Relaxed structures: RuRhAl2

Films of RuRhAl2 with (110) faces were cut to different thicknesses. Each has the bulk's composition, and bare surfaces. The in-plane lattice was held at the bulk's, and all atoms relaxed.

The (110) surface of RuRhAl2 (P4/mmm), 4.2 Å film, relaxed in r2SCAN:
8
Lattice="5.9573 0 0 0 4.212 0 0 0 15.1008" pbc="T T F"
Ru 0 0 6.505
Rh 2.979 0 6.527
Al 1.479 2.106 6.54
Al 4.478 2.106 6.54
Al 1.479 0 8.561
Al 4.478 0 8.561
Ru 0 2.106 8.596
Rh 2.979 2.106 8.574

The (110) surface of RuRhAl2 (P4/mmm), 6.3 Å film, relaxed in r2SCAN:
12
Lattice="5.9573 0 0 0 4.212 0 0 0 17.2015" pbc="T T F"
Ru 0 0 6.505
Al 1.472 2.106 6.517
Al 4.486 2.106 6.517
Rh 2.979 0 6.576
Al 1.448 0 8.601
Al 4.509 0 8.601
Ru 0 2.106 8.601
Rh 2.979 2.106 8.601
Rh 2.979 0 10.625
Ru 0 0 10.696
Al 1.472 2.106 10.685
Al 4.486 2.106 10.685

The (110) surface of RuRhAl2 (P4/mmm), 8.4 Å film, relaxed in r2SCAN:
16
Lattice="5.9573 0 0 0 4.212 0 0 0 19.3023" pbc="T T F"
Ru 0 0 6.477
Al 1.48 2.106 6.527
Al 4.477 2.106 6.527
Rh 2.979 0 6.571
Al 1.443 0 8.573
Al 4.514 0 8.573
Ru 0 2.106 8.62
Rh 2.979 2.106 8.643
Ru 0 0 10.683
Rh 2.979 0 10.659
Al 1.443 2.106 10.729
Al 4.514 2.106 10.729
Rh 2.979 2.106 12.732
Al 1.48 0 12.776
Al 4.477 0 12.776
Ru 0 2.106 12.825

The (110) surface of RuRhAl2 (P4/mmm), 10.5 Å film, relaxed in r2SCAN:
20
Lattice="5.9573 0 0 0 4.212 0 0 0 21.403" pbc="T T F"
Ru 0 0 6.484
Al 1.486 2.106 6.511
Al 4.471 2.106 6.511
Rh 2.979 0 6.575
Al 1.447 0 8.583
Al 4.51 0 8.583
Ru 0 2.106 8.593
Rh 2.979 2.106 8.641
Ru 0 0 10.702
Rh 2.979 0 10.702
Al 1.437 2.106 10.702
Al 4.52 2.106 10.702
Al 1.447 0 12.82
Al 4.51 0 12.82
Ru 0 2.106 12.81
Rh 2.979 2.106 12.762
Rh 2.979 0 14.828
Ru 0 0 14.919
Al 1.486 2.106 14.892
Al 4.471 2.106 14.892
